Trigonal K3Sb2Cl9 from first principles

This crystal was built from Cs3Sb2Cl9 (P321) by replacing Cs by K.

How was it computed?
We optimised the atoms and lattice with plane-wave PBEsol in VASP, keeping the symmetry. We then ran the hybrid PBE0@PBE (GPAW) on the result. For comparison we relaxed it with the machine-learned potential PET-OMAD-S.

Computing times, on virtual CPUs of a shared Intel Xeon server
Method | k-points | One run
PBEsol (VASP) | 4×4×3 | not given
r2SCAN (VASP) | 4×4×3 | not given
PBE0@PBE (GPAW) | 2×2×2 | 2 min on 4 CPUs
PET-OMAD-S | n/a | under 1 s on 1 CPU
One run is the wall time to compute the 14-atom cell from scratch, at fixed geometry with those k-points, plus any analysis of its bands, orbitals and charges, which differs between methods.

A machine-learned potential finds that this structure, once disturbed, distorts and gains at least 10 meV per atom.

Where are the atoms?
data_K3Sb2Cl9
_symmetry_space_group_name_H-M 'P321'
_symmetry_Int_Tables_number 150
_cell_length_a 7.507
_cell_length_b 7.507
_cell_length_c 9.184
_cell_angle_alpha 90
_cell_angle_beta 90
_cell_angle_gamma 120
loop_
_atom_site_label
_atom_site_fract_x
_atom_site_fract_y
_atom_site_fract_z
Cl1 0 0.4063 0
Cl2 0.3609 0.2533 0.3293
Sb1 0.6667 0.3333 0.1724
K1 0.3333 0.6667 0.3765
K2 0 0 0

What does the calculation predict?
Band gap (eV): PBEsol gives 2.32, PBE0@PBE gives 3.76
Formation energy (eV/atom): PBEsol gives −1.397, PET-OMAD-S gives −1.390
Volume per atom (Å³): PBEsol gives 32.02, PET-OMAD-S gives 32.16
Harmonic-mean electron mass (m_e): PBEsol gives 0.917

In PBEsol the gap is indirect; the valence edge is mainly Cl p and Sb s; the conduction edge is mainly Sb p and Cl p. Local-orbital LDA in the program CP2K disagrees on the volume per atom, giving 28.89 Å³.

What is known of its stability?
At 0 K, PBEsol finds it unstable, with imaginary vibration at the zone centre (down to 51i cm⁻¹).